Crystal record: SnMg3Hf4O12 (Im-3)

This crystal was built from SnZn3Ti4O12 (Im-3) by replacing Ti by Hf, then replacing Zn by Mg.

How was it computed?
The geometry is from PBEsol (VASP, 520 eV cutoff) under symmetry constraints. Values from the machine-learned potential MACE-MPA-0 follow a separate relaxation.

Computing times, on virtual CPUs of a shared server
Method | k-points | One run
PBEsol (VASP) | 4×4×4 | 2.5 min on 1 CPU
MACE-MPA-0 | n/a | under 1 s on 1 CPU
One run is the wall time to compute the 20-atom cell from scratch, at fixed geometry with those k-points, plus any analysis of its bands, orbitals and charges, which differs between methods.

A machine-learned potential finds that this structure, once disturbed, distorts and gains at least 19 meV per atom.

What does the calculation predict?
Property | Method and value
Band gap (eV) | PBEsol gives 3.96
Formation energy (eV/atom) | PBEsol gives −3.079, MACE-MPA-0 gives −3.114
Volume per atom (Å³) | PBEsol gives 11.78, MACE-MPA-0 gives 12.10
Bulk modulus (GPa) | MACE-MPA-0 gives 186
Harmonic-mean electron mass (m_e) | PBEsol gives 0.996

In PBEsol the gap is nearly direct; the valence edge is mainly O p and Sn s.

What is known of its stability?
At 0 K, MACE-MPA-0 finds it unstable, with imaginary vibration at the zone centre (down to 120i cm⁻¹).

Where are the atoms?
The crystal is cubic (Im-3). Its primitive cell in POSCAR format:
SnMg3Hf4O12
1.0
-3.8907 3.8907 3.8907
3.8907 -3.8907 3.8907
3.8907 3.8907 -3.8907
O Hf Mg Sn
12 4 3 1
Direct
0.4894 0.3092 0.1802
0.5106 0.6908 0.8198
0.129 0.3092 0.8198
0.871 0.6908 0.1802
0.6908 0.8198 0.5106
0.3092 0.1802 0.4894
0.6908 0.1802 0.871
0.3092 0.8198 0.129
0.8198 0.129 0.3092
0.1802 0.871 0.6908
0.1802 0.4894 0.3092
0.8198 0.5106 0.6908
0.5 0.5 0.5
0.5 0 0
0 0 0.5
0 0.5 0
0 0.5 0.5
0.5 0.5 0
0.5 0 0.5
0 0 0